Triclinic CsSrI3 from first principles

CsSrI3 was built from CsSrBr3 (P1) by replacing Br by Cl, then replacing Cl by I.

Method
We optimised the atoms and lattice with plane-wave PBE in GPAW. We then ran G0W0@LDA (ABINIT) and the hybrid HSE06@PBE (GPAW) on the result.

Computing times, on virtual CPUs of a shared server
Method | k-points | One run
PBE (GPAW) | 5×5×5 | 1.9 min on 2 CPUs
HSE06@PBE (GPAW) | 3×3×3 | 1.7 min on 2 CPUs
G0W0@LDA (ABINIT) | 2×2×2 | not given
One run is the wall time to compute the 5-atom cell from scratch, at fixed geometry with those k-points, plus any analysis of its bands, orbitals and charges, which differs between methods.

A machine-learned potential finds that this structure, once disturbed, distorts and gains at least 29 meV per atom. The G0W0@LDA gap is rough, as its k-mesh is coarse. The HSE06@PBE k-mesh misses a band edge, which was reached by a step of 0.14 eV along the PBE bands. Spin-orbit coupling is left out of the properties listed below, though the crystal holds I. The formation energy's elemental references include the I2 molecule.

Properties
Band gap (eV): PBE gives 3.66, G0W0@LDA gives 5.39, HSE06@PBE gives 4.54
Formation energy (eV/atom): PBE gives −1.783
Volume per atom (Å³): PBE gives 54.93
Harmonic-mean electron mass (m_e): PBE gives 0.340

In PBE the gap is indirect; the valence edge is mainly I p; the conduction edge is mainly I s.

Stability
The machine-learned potential PET-OMat-S+D3(BJ) relaxes the crystal into a higher symmetry, or very nearly so.

Structure
The crystal is triclinic (P1). Its primitive cell in fractional coordinates:
a, b, c = 6.511, 6.497, 6.493 Å; α, β, γ = 89.71°, 90.58°, 90.94°
I 0.5366 0.5008 0.9973
I 0.0213 0.4808 0.489
I 0.5382 0.9972 0.4989
Sr 0.5189 0.4981 0.4977
Cs 0.9451 0.0331 0.0171

Cs has 6 I at 4.07 to 4.51 Å; Sr has 6 I at 3.24 to 3.28 Å.